Relaxed structures: Cu2ZnSnS4

In Cu2ZnSnS4, one Zn atom in 4 was replaced by Mg or Ga. All runs used one cell of 32 atoms, in which the atoms and the lattice relaxed.

Mg substituting for Zn in Cu2ZnSnS4 (I-4), 1 in 4, relaxed in PBEsol (VASP):
{"group": "I-4", "cell": {"a": 7.625, "c": 21.621}, "sites": [["Cu", "4e", 0, 0, 0.2519], ["Cu", "4f", 0, 0.5, 0.5008], ["Cu", "8g", 0.2475, 0.2489, 0.8742], ["Mg", "2b", 0, 0, 0.5], ["S", "8g", 0.012, 0.2627, 0.4368], ["S", "8g", 0.0127, 0.7527, 0.6894], ["S", "8g", 0.0134, 0.2538, 0.9398], ["S", "8g", 0.0144, 0.7565, 0.1914], ["Sn", "8g", 0.2468, 0.2476, 0.1262], ["Zn", "2a", 0, 0, 0], ["Zn", "2c", 0, 0.5, 0.25], ["Zn", "2d", 0, 0.5, 0.75]]}

Ga substituting for Zn in Cu2ZnSnS4 (I-4), 1 in 4, relaxed in PBEsol (VASP) (doubtful):
{"group": "I-4", "cell": {"a": 7.637, "c": 21.563}, "sites": [["Cu", "4e", 0, 0, 0.2485], ["Cu", "4f", 0, 0.5, 0.5009], ["Cu", "8g", 0.2472, 0.7499, 0.6248], ["Ga", "2b", 0, 0, 0.5], ["S", "8g", 0.0158, 0.2527, 0.4408], ["S", "8g", 0.0172, 0.2537, 0.9405], ["S", "8g", 0.0176, 0.7554, 0.6912], ["S", "8g", 0.0192, 0.7526, 0.1897], ["Sn", "8g", 0.2449, 0.7491, 0.8734], ["Zn", "2a", 0, 0, 0], ["Zn", "2c", 0, 0.5, 0.25], ["Zn", "2d", 0, 0.5, 0.75]]}
